Tetragonal TiNbWAl5 from first principles

This crystal was built from TiNbMoAl5 (P4/mmm; itself made from Ti3Al5 by substitution) by replacing Mo by W.

We optimised the atoms and lattice with plane-wave r2SCAN in our DFT code, keeping the symmetry. We then ran PBE (ABINIT) on the result. For comparison we relaxed it with PBEsol (our DFT code) and the machine-learned potential PET-MAD-S 1.6.

Computing times, on virtual CPUs of a shared Intel Xeon (Granite Rapids) server
Method | k-points | One run
r2SCAN (our DFT code) | 9×9×5 | 43 s on 1 CPU
r2SCAN (VASP) | 9×9×5 | not given
PBEsol (our DFT code) | 9×9×5 | 26 s on 1 CPU
PBE (ABINIT) | 9×9×5 | not given
revTPSS (VASP) | 9×9×5 | not given
PET-MAD-S 1.6 | n/a | under 1 s on 1 CPU
One run is the wall time to compute the 8-atom cell from scratch, at fixed geometry with those k-points, plus any analysis of its bands, orbitals and charges, which differs between methods.

The density of states is a broadened average over interpolated bands, and can be 20% or more from the value at the Fermi level itself.

data_TiNbWAl5
_symmetry_space_group_name_H-M 'P4/mmm'
_symmetry_Int_Tables_number 123
_cell_length_a 3.917
_cell_length_b 3.917
_cell_length_c 8.225
_cell_angle_alpha 90
_cell_angle_beta 90
_cell_angle_gamma 90
loop_
_atom_site_label
_atom_site_fract_x
_atom_site_fract_y
_atom_site_fract_z
Al1 0 0.5 0.2504
Al2 0 0 0
Ti1 0.5 0.5 0
Nb1 0 0 0.5
W1 0.5 0.5 0.5

At 0 K, PBEsol finds no imaginary vibration at the zone centre, though PET-MAD-S 1.6 finds it unstable, with imaginary vibration in a supercell of 32 atoms (down to 60i cm⁻¹).

Formation energy (eV/atom): r2SCAN gives −0.269, PBEsol gives −0.233, PET-MAD-S 1.6 gives −0.250
Volume per atom (Å³): r2SCAN gives 15.78, PBEsol gives 15.64, PET-MAD-S 1.6 gives 15.95
Bulk modulus (GPa): PBEsol gives 139, PET-MAD-S 1.6 gives 128
Density of states at E_F (states/eV per atom): r2SCAN gives 0.44, PBEsol gives 0.53, PBE gives 0.51
Shear modulus (GPa): PBEsol gives 63, PET-MAD-S 1.6 gives 51
Highest phonon at Γ (cm⁻¹): PBEsol gives 340, PET-MAD-S 1.6 gives 335

It has no band gap in r2SCAN.